Relaxed structures: C6H16O14

Biaxial strain was applied to C6H16O14 in the (001) plane. Positive strain is tensile. The atoms and the rest of the lattice relaxed, so that the only stress is the imposed one.

C6H16O14 (P-1), relaxed in rVV10:
{"group": "P-1", "cell": {"a": 6.135, "b": 6.936, "c": 7.297, "alpha": 101.46, "beta": 99.97, "gamma": 114.56}, "sites": [["C", "2i", 0.1295, 0.589, 0.3494], ["C", "2i", 0.1618, 0.5447, 0.6997], ["C", "2i", 0.2493, 0.7086, 0.5745], ["H", "2i", 0.1576, 0.2713, 0.5468], ["H", "2i", 0.1842, 0.6948, 0.1196], ["H", "2i", 0.185, 0.2145, 0.0593], ["H", "2i", 0.196, 0.9279, 0.7595], ["H", "2i", 0.2345, 0.2552, 0.8623], ["H", "2i", 0.4036, 0.5144, 0.3305], ["H", "2i", 0.4062, 0.0424, 0.3584], ["H", "2i", 0.4468, 0.7318, 0.9394], ["O", "2i", 0.1763, 0.8767, 0.6179], ["O", "2i", 0.1931, 0.7591, 0.2567], ["O", "2i", 0.2179, 0.4393, 0.2831], ["O", "2i", 0.254, 0.1724, 0.9551], ["O", "2i", 0.2579, 0.6692, 0.8973], ["O", "2i", 0.2638, 0.3912, 0.6712], ["O", "2i", 0.4886, 0.2056, 0.3799]]}

C6H16O14 (P-1), -0.5% biaxial strain in the (001) plane, relaxed in rVV10:
{"group": "P-1", "cell": {"a": 6.105, "b": 6.909, "c": 7.296, "alpha": 101.44, "beta": 99.61, "gamma": 114.57}, "sites": [["C", "2i", 0.1303, 0.5897, 0.3492], ["C", "2i", 0.1614, 0.5445, 0.699], ["C", "2i", 0.2499, 0.7092, 0.5737], ["H", "2i", 0.1585, 0.27, 0.547], ["H", "2i", 0.1841, 0.2136, 0.0596], ["H", "2i", 0.1843, 0.6955, 0.1186], ["H", "2i", 0.1949, 0.9284, 0.7582], ["H", "2i", 0.2361, 0.2547, 0.863], ["H", "2i", 0.4043, 0.0407, 0.3576], ["H", "2i", 0.4052, 0.5139, 0.3297], ["H", "2i", 0.4465, 0.7322, 0.9381], ["O", "2i", 0.1761, 0.878, 0.6168], ["O", "2i", 0.194, 0.7602, 0.2558], ["O", "2i", 0.2188, 0.439, 0.2833], ["O", "2i", 0.2542, 0.1712, 0.9557], ["O", "2i", 0.2569, 0.6692, 0.8961], ["O", "2i", 0.2639, 0.3902, 0.671], ["O", "2i", 0.4875, 0.205, 0.3819]]}

C6H16O14 (P-1), -0.5% biaxial strain in the (001) plane, relaxed in r2SCAN+D3(BJ):
{"group": "P-1", "cell": {"a": 6.088, "b": 6.862, "c": 7.237, "alpha": 100.98, "beta": 99.81, "gamma": 114.81}, "sites": [["C", "2i", 0.1299, 0.5907, 0.3499], ["C", "2i", 0.1609, 0.5424, 0.6983], ["C", "2i", 0.2501, 0.7082, 0.5737], ["H", "2i", 0.1577, 0.2714, 0.5469], ["H", "2i", 0.1827, 0.6969, 0.1206], ["H", "2i", 0.1865, 0.2115, 0.0612], ["H", "2i", 0.1998, 0.9252, 0.7584], ["H", "2i", 0.2356, 0.2528, 0.8649], ["H", "2i", 0.4007, 0.5139, 0.3323], ["H", "2i", 0.4055, 0.0453, 0.3605], ["H", "2i", 0.4434, 0.7284, 0.9364], ["O", "2i", 0.1809, 0.8776, 0.6179], ["O", "2i", 0.1945, 0.7612, 0.2572], ["O", "2i", 0.2163, 0.4404, 0.2845], ["O", "2i", 0.2554, 0.6652, 0.8946], ["O", "2i", 0.2564, 0.1712, 0.9582], ["O", "2i", 0.2614, 0.3896, 0.6705], ["O", "2i", 0.4892, 0.2084, 0.3829]]}

C6H16O14 (P-1), -1% biaxial strain in the (001) plane, relaxed in rVV10:
{"group": "P-1", "cell": {"a": 6.074, "b": 6.874, "c": 7.297, "alpha": 101.23, "beta": 99.51, "gamma": 114.57}, "sites": [["C", "2i", 0.1305, 0.5897, 0.3486], ["C", "2i", 0.1619, 0.5444, 0.6985], ["C", "2i", 0.2505, 0.7096, 0.5725], ["H", "2i", 0.1603, 0.2693, 0.5475], ["H", "2i", 0.181, 0.2109, 0.0595], ["H", "2i", 0.185, 0.6958, 0.1175], ["H", "2i", 0.1938, 0.928, 0.7565], ["H", "2i", 0.2353, 0.2536, 0.8636], ["H", "2i", 0.4022, 0.0392, 0.3568], ["H", "2i", 0.4062, 0.5129, 0.3283], ["H", "2i", 0.4478, 0.7333, 0.9368], ["O", "2i", 0.1762, 0.879, 0.6154], ["O", "2i", 0.1942, 0.7607, 0.2544], ["O", "2i", 0.219, 0.4382, 0.2831], ["O", "2i", 0.2525, 0.1689, 0.9561], ["O", "2i", 0.2575, 0.6695, 0.895], ["O", "2i", 0.2648, 0.3895, 0.6713], ["O", "2i", 0.486, 0.2047, 0.3841]]}

C6H16O14 (P-1), -1% biaxial strain in the (001) plane, relaxed in r2SCAN+D3(BJ):
{"group": "P-1", "cell": {"a": 6.057, "b": 6.828, "c": 7.236, "alpha": 100.77, "beta": 99.7, "gamma": 114.81}, "sites": [["C", "2i", 0.1303, 0.5909, 0.3494], ["C", "2i", 0.1613, 0.5423, 0.6979], ["C", "2i", 0.2507, 0.7087, 0.5726], ["H", "2i", 0.1595, 0.2707, 0.5473], ["H", "2i", 0.1834, 0.6974, 0.1195], ["H", "2i", 0.1836, 0.2091, 0.0611], ["H", "2i", 0.1988, 0.925, 0.7569], ["H", "2i", 0.235, 0.2518, 0.8655], ["H", "2i", 0.402, 0.5131, 0.331], ["H", "2i", 0.4034, 0.0437, 0.3597], ["H", "2i", 0.4446, 0.7293, 0.9352], ["O", "2i", 0.1808, 0.8786, 0.6166], ["O", "2i", 0.1949, 0.7619, 0.2558], ["O", "2i", 0.2167, 0.4398, 0.2843], ["O", "2i", 0.2548, 0.1691, 0.9586], ["O", "2i", 0.2557, 0.6654, 0.8936], ["O", "2i", 0.2624, 0.3889, 0.6707], ["O", "2i", 0.4878, 0.208, 0.3849]]}

C6H16O14 (P-1), -1.5% biaxial strain in the (001) plane, relaxed in rVV10:
{"group": "P-1", "cell": {"a": 6.044, "b": 6.839, "c": 7.298, "alpha": 101.03, "beta": 99.39, "gamma": 114.57}, "sites": [["C", "2i", 0.1309, 0.5898, 0.3481], ["C", "2i", 0.1623, 0.5443, 0.6981], ["C", "2i", 0.2511, 0.71, 0.5713], ["H", "2i", 0.162, 0.2685, 0.5479], ["H", "2i", 0.1782, 0.2085, 0.0593], ["H", "2i", 0.1858, 0.696, 0.1165], ["H", "2i", 0.1927, 0.9278, 0.7548], ["H", "2i", 0.2348, 0.2529, 0.8641], ["H", "2i", 0.4003, 0.0377, 0.3561], ["H", "2i", 0.4074, 0.5119, 0.3271], ["H", "2i", 0.449, 0.7343, 0.9355], ["O", "2i", 0.1761, 0.88, 0.6141], ["O", "2i", 0.1946, 0.7612, 0.2529], ["O", "2i", 0.2193, 0.4374, 0.2829], ["O", "2i", 0.251, 0.167, 0.9564], ["O", "2i", 0.2578, 0.6699, 0.8938], ["O", "2i", 0.2657, 0.3887, 0.6715], ["O", "2i", 0.4847, 0.2043, 0.3862]]}

C6H16O14 (P-1), -1.5% biaxial strain in the (001) plane, relaxed in r2SCAN+D3(BJ):
{"group": "P-1", "cell": {"a": 6.026, "b": 6.794, "c": 7.236, "alpha": 100.57, "beta": 99.58, "gamma": 114.81}, "sites": [["C", "2i", 0.1307, 0.5911, 0.3489], ["C", "2i", 0.1616, 0.5421, 0.6975], ["C", "2i", 0.2513, 0.7091, 0.5715], ["H", "2i", 0.1614, 0.27, 0.5477], ["H", "2i", 0.1809, 0.2068, 0.061], ["H", "2i", 0.1841, 0.6979, 0.1184], ["H", "2i", 0.1977, 0.9248, 0.7553], ["H", "2i", 0.2346, 0.251, 0.866], ["H", "2i", 0.4014, 0.0421, 0.3588], ["H", "2i", 0.4033, 0.5123, 0.3297], ["H", "2i", 0.4457, 0.7303, 0.9339], ["O", "2i", 0.1807, 0.8796, 0.6153], ["O", "2i", 0.1954, 0.7626, 0.2544], ["O", "2i", 0.2172, 0.4392, 0.2841], ["O", "2i", 0.2534, 0.1672, 0.959], ["O", "2i", 0.2561, 0.6657, 0.8926], ["O", "2i", 0.2634, 0.3881, 0.6709], ["O", "2i", 0.4864, 0.2075, 0.3869]]}

C6H16O14 (P-1), -1.5% biaxial strain in the (001) plane, other dimensions held, relaxed in rVV10:
{"group": "P-1", "cell": {"a": 6.044, "b": 6.839, "c": 7.281, "alpha": 101.42, "beta": 99.74, "gamma": 114.57}, "sites": [["C", "2i", 0.1293, 0.5883, 0.3476], ["C", "2i", 0.1646, 0.5463, 0.6993], ["C", "2i", 0.2522, 0.7106, 0.5722], ["H", "2i", 0.1617, 0.2687, 0.5476], ["H", "2i", 0.1745, 0.2076, 0.0592], ["H", "2i", 0.1871, 0.6942, 0.1161], ["H", "2i", 0.1936, 0.9296, 0.7564], ["H", "2i", 0.2297, 0.2521, 0.8636], ["H", "2i", 0.3982, 0.0365, 0.3557], ["H", "2i", 0.4058, 0.5105, 0.3267], ["H", "2i", 0.4545, 0.7377, 0.9385], ["O", "2i", 0.1778, 0.8811, 0.615], ["O", "2i", 0.1918, 0.759, 0.2524], ["O", "2i", 0.217, 0.4353, 0.2818], ["O", "2i", 0.2461, 0.1658, 0.9552], ["O", "2i", 0.2627, 0.6741, 0.8964], ["O", "2i", 0.2672, 0.39, 0.6723], ["O", "2i", 0.483, 0.2033, 0.3846]]}

C6H16O14 (P-1), -1.5% biaxial strain in the (001) plane, other dimensions held, relaxed in r2SCAN+D3(BJ):
{"group": "P-1", "cell": {"a": 6.026, "b": 6.793, "c": 7.225, "alpha": 101.02, "beta": 99.9, "gamma": 114.81}, "sites": [["C", "2i", 0.1292, 0.5895, 0.3485], ["C", "2i", 0.1638, 0.5442, 0.6986], ["C", "2i", 0.2524, 0.7097, 0.5724], ["H", "2i", 0.1609, 0.27, 0.5475], ["H", "2i", 0.1774, 0.2062, 0.0606], ["H", "2i", 0.1853, 0.6958, 0.1182], ["H", "2i", 0.1986, 0.9269, 0.7569], ["H", "2i", 0.2299, 0.2505, 0.8654], ["H", "2i", 0.3993, 0.0408, 0.3585], ["H", "2i", 0.4018, 0.5107, 0.3294], ["H", "2i", 0.4509, 0.7339, 0.9368], ["O", "2i", 0.1824, 0.8809, 0.6164], ["O", "2i", 0.1929, 0.7603, 0.2542], ["O", "2i", 0.215, 0.437, 0.2831], ["O", "2i", 0.2488, 0.1663, 0.9576], ["O", "2i", 0.2606, 0.67, 0.895], ["O", "2i", 0.2648, 0.3895, 0.6717], ["O", "2i", 0.4847, 0.2064, 0.3852]]}
